Triclinic Ge4S5O3 from first principles

This crystal was derived from GeO2 (P41212) by replacing 62.5% of the O by S in an ordered pattern.

We optimised the atoms and lattice with plane-wave r2SCAN in our DFT code. For comparison we relaxed it with the hybrid HSE06 (our DFT code) and PBEsol (our DFT code).

Computing times, on virtual CPUs of a shared AMD EPYC server
Method | k-points | One run
r2SCAN (our DFT code) | 5×5×3 | 2.2 min on 1 CPU
PBEsol (our DFT code) | 5×5×3 | 85 s on 1 CPU
r2SCAN+rVV10 (our DFT code) | 5×5×3 | 91 s on 1 CPU
DSH (VASP) | 3×3×2 | not given
HSE06 (our DFT code) | 3×3×2 | 2.1 min on 1 CPU
One run is the wall time to compute the 12-atom cell from scratch, at fixed geometry with those k-points, plus any analysis of its bands, orbitals and charges, which differs between methods. One run of DSH (VASP) leaves out the run for its permittivity. Semilocal runs correct the energies, forces and stresses of HSE06 (our DFT code) for a coarse k-mesh, and a single run's time leaves them out.

The formation energy's elemental references include the S8 molecule. The HSE06 k-mesh is coarse, which can put its gap about 0.05 eV off.

Property | r2SCAN | HSE06 | PBEsol
Band gap (eV) | 2.57 | 3.32 | 2.04
Formation energy (eV/atom) | −0.823 | −0.770 | −0.748
Volume per atom (Å³) | 20.87 | 21.43 | 20.42
Mean static permittivity | 7.9 | n/a | 9.1

In r2SCAN the valence edge is mainly S p; the conduction edge is mainly Ge s and S p. The hybrid DSH in the program VASP disagrees on the band gap, giving 4.24 eV. mBEEF in the program VASP has no result, as its relaxation didn't settle in 14 steps.

At 0 K, r2SCAN finds no imaginary vibration at the zone centre. Its r2SCAN energy of mixing from GeO2 and GeS2 in the P41212 structure is +57 meV/atom.

data_Ge4S5O3
_symmetry_space_group_name_H-M 'P1'
_symmetry_Int_Tables_number 1
_cell_length_a 5.679
_cell_length_b 5.755
_cell_length_c 7.69
_cell_angle_alpha 93.76
_cell_angle_beta 90.18
_cell_angle_gamma 92.74
loop_
_atom_site_label
_atom_site_fract_x
_atom_site_fract_y
_atom_site_fract_z
O1 0.8285 0.8523 0.4322
S1 0.6734 0.2239 0.7491
S2 0.1703 0.2171 0.9908
S3 0.3309 0.7525 0.2511
S4 0.7132 0.3048 0.2612
O2 0.8592 0.7597 0.0536
S5 0.2538 0.6973 0.739
O3 0.1515 0.2014 0.5426
Ge1 0.16 0.8312 0.0036
Ge2 0.7139 0.6909 0.2467
Ge3 0.8462 0.1555 0.496
Ge4 0.299 0.3133 0.7342